Relaxed structures: NiAu5In4

In NiAu5In4, every Au atom was replaced by Pd or Ag. Each began in the structure of NiAu5In4, and the atoms and the lattice relaxed within its symmetry.

NiAu5In4 (C2/m), relaxed in PBEsol (our DFT code):
{"group": "C2/m", "cell": {"a": 18.463, "b": 4.018, "c": 5.432, "beta": 98.93}, "sites": [["Au", "2c", 0, 0, 0.5], ["Au", "4i", 0.1976, 0.5, 0.6063], ["Au", "4i", 0.2126, 0.5, 0.1134], ["In", "4i", 0.069, 0.5, 0.8238], ["In", "4i", 0.1274, 0, 0.2929], ["Ni", "2a", 0, 0, 0]]}

NiAu5In4 (C2/m), relaxed in r2SCAN+rVV10 (our DFT code):
{"group": "C2/m", "cell": {"a": 18.666, "b": 3.985, "c": 5.453, "beta": 99.23}, "sites": [["Au", "2c", 0, 0, 0.5], ["Au", "4i", 0.195, 0.5, 0.6075], ["Au", "4i", 0.2123, 0.5, 0.1158], ["In", "4i", 0.0692, 0.5, 0.8265], ["In", "4i", 0.1262, 0, 0.2923], ["Ni", "2a", 0, 0, 0]]}

NiAu5In4 (C2/m), relaxed in TM (VASP):
{"group": "C2/m", "cell": {"a": 18.628, "b": 3.913, "c": 5.51, "beta": 98.83}, "sites": [["Au", "2c", 0, 0, 0.5], ["Au", "4i", 0.1984, 0.5, 0.6045], ["Au", "4i", 0.2122, 0.5, 0.1112], ["In", "4i", 0.0713, 0.5, 0.8245], ["In", "4i", 0.1256, 0, 0.2922], ["Ni", "2a", 0, 0, 0]]}

NiAu5In4 (C2/m), relaxed in HSE06 (our DFT code):
{"group": "C2/m", "cell": {"a": 18.51, "b": 4.048, "c": 5.522, "beta": 98.66}, "sites": [["Au", "2c", 0, 0, 0.5], ["Au", "4i", 0.1973, 0.5, 0.6035], ["Au", "4i", 0.2127, 0.5, 0.1112], ["In", "4i", 0.0689, 0.5, 0.825], ["In", "4i", 0.1274, 0, 0.2903], ["Ni", "2a", 0, 0, 0]]}

NiPd5In4 (C2/m), relaxed in PBEsol (our DFT code):
{"group": "C2/m", "cell": {"a": 17.425, "b": 3.902, "c": 5.415, "beta": 99.06}, "sites": [["In", "4i", 0.0717, 0.5, 0.8049], ["In", "4i", 0.1314, 0, 0.3036], ["Ni", "2a", 0, 0, 0], ["Pd", "2c", 0, 0, 0.5], ["Pd", "4i", 0.2049, 0.5, 0.6035], ["Pd", "4i", 0.2117, 0.5, 0.1036]]}

NiPd5In4 (C2/m), relaxed in r2SCAN+rVV10 (our DFT code):
{"group": "C2/m", "cell": {"a": 17.367, "b": 3.913, "c": 5.452, "beta": 99.17}, "sites": [["In", "4i", 0.071, 0.5, 0.8056], ["In", "4i", 0.1317, 0, 0.3031], ["Ni", "2a", 0, 0, 0], ["Pd", "2c", 0, 0, 0.5], ["Pd", "4i", 0.2037, 0.5, 0.6028], ["Pd", "4i", 0.2112, 0.5, 0.1032]]}

NiPd5In4 (C2/m), relaxed in HSE06 (our DFT code):
{"group": "C2/m", "cell": {"a": 17.137, "b": 3.984, "c": 5.538, "beta": 99.4}, "sites": [["In", "4i", 0.0687, 0.5, 0.8054], ["In", "4i", 0.1336, 0, 0.3017], ["Ni", "2a", 0, 0, 0], ["Pd", "2c", 0, 0, 0.5], ["Pd", "4i", 0.2017, 0.5, 0.6005], ["Pd", "4i", 0.2108, 0.5, 0.1031]]}

NiAg5In4 (C2/m), relaxed in PBEsol (our DFT code):
{"group": "C2/m", "cell": {"a": 17.807, "b": 4.123, "c": 5.505, "beta": 99.02}, "sites": [["Ag", "2c", 0, 0, 0.5], ["Ag", "4i", 0.2015, 0.5, 0.6015], ["Ag", "4i", 0.2187, 0.5, 0.113], ["In", "4i", 0.0672, 0.5, 0.8272], ["In", "4i", 0.1301, 0, 0.2813], ["Ni", "2a", 0, 0, 0]]}

NiAg5In4 (C2/m), relaxed in r2SCAN+rVV10 (our DFT code):
{"group": "C2/m", "cell": {"a": 17.76, "b": 4.171, "c": 5.518, "beta": 99.17}, "sites": [["Ag", "2c", 0, 0, 0.5], ["Ag", "4i", 0.1999, 0.5, 0.6007], ["Ag", "4i", 0.2201, 0.5, 0.1147], ["In", "4i", 0.0661, 0.5, 0.8303], ["In", "4i", 0.1306, 0, 0.2773], ["Ni", "2a", 0, 0, 0]]}

NiAg5In4 (C2/m), relaxed in TM (VASP):
{"group": "C2/m", "cell": {"a": 17.605, "b": 4.176, "c": 5.508, "beta": 99.13}, "sites": [["Ag", "2c", 0, 0, 0.5], ["Ag", "4i", 0.2, 0.5, 0.5998], ["Ag", "4i", 0.2221, 0.5, 0.1166], ["In", "4i", 0.0663, 0.5, 0.8307], ["In", "4i", 0.1314, 0, 0.2757], ["Ni", "2a", 0, 0, 0]]}

NiAg5In4 (C2/m), relaxed in HSE06 (our DFT code):
{"group": "C2/m", "cell": {"a": 17.483, "b": 4.341, "c": 5.58, "beta": 98.84}, "sites": [["Ag", "2c", 0, 0, 0.5], ["Ag", "4i", 0.198, 0.5, 0.5975], ["Ag", "4i", 0.2251, 0.5, 0.1188], ["In", "4i", 0.0629, 0.5, 0.8324], ["In", "4i", 0.1329, 0, 0.2642], ["Ni", "2a", 0, 0, 0]]}

NiPd5In4 (C2/m), held on the lattice of NiAu5In4, relaxed in r2SCAN (our DFT code):
{"group": "C2/m", "cell": {"a": 18.782, "b": 4.031, "c": 5.457, "beta": 99.27}, "sites": [["In", "4i", 0.0734, 0.5, 0.8019], ["In", "4i", 0.1321, 0, 0.3133], ["Ni", "2a", 0, 0, 0], ["Pd", "2c", 0, 0, 0.5], ["Pd", "4i", 0.2066, 0.5, 0.6055], ["Pd", "4i", 0.2082, 0.5, 0.103]]}

NiPd5In4 (C2/m), held on the lattice of NiAu5In4, relaxed in PBEsol (our DFT code):
{"group": "C2/m", "cell": {"a": 18.475, "b": 4.014, "c": 5.433, "beta": 98.88}, "sites": [["In", "4i", 0.0738, 0.5, 0.8013], ["In", "4i", 0.1322, 0, 0.3116], ["Ni", "2a", 0, 0, 0], ["Pd", "2c", 0, 0, 0.5], ["Pd", "4i", 0.2078, 0.5, 0.6057], ["Pd", "4i", 0.2101, 0.5, 0.1034]]}

NiPd5In4 (C2/m), held on the lattice of NiAu5In4, relaxed in r2SCAN+rVV10 (our DFT code):
{"group": "C2/m", "cell": {"a": 18.667, "b": 3.985, "c": 5.453, "beta": 99.22}, "sites": [["In", "4i", 0.0739, 0.5, 0.8022], ["In", "4i", 0.1314, 0, 0.3121], ["Ni", "2a", 0, 0, 0], ["Pd", "2c", 0, 0, 0.5], ["Pd", "4i", 0.2065, 0.5, 0.6055], ["Pd", "4i", 0.2087, 0.5, 0.1031]]}

NiPd5In4 (C2/m), held on the lattice of NiAu5In4, relaxed in HSE06 (our DFT code):
{"group": "C2/m", "cell": {"a": 18.506, "b": 4.054, "c": 5.517, "beta": 98.61}, "sites": [["In", "4i", 0.0722, 0.5, 0.8013], ["In", "4i", 0.1331, 0, 0.3113], ["Ni", "2a", 0, 0, 0], ["Pd", "2c", 0, 0, 0.5], ["Pd", "4i", 0.2052, 0.5, 0.6033], ["Pd", "4i", 0.2071, 0.5, 0.102]]}
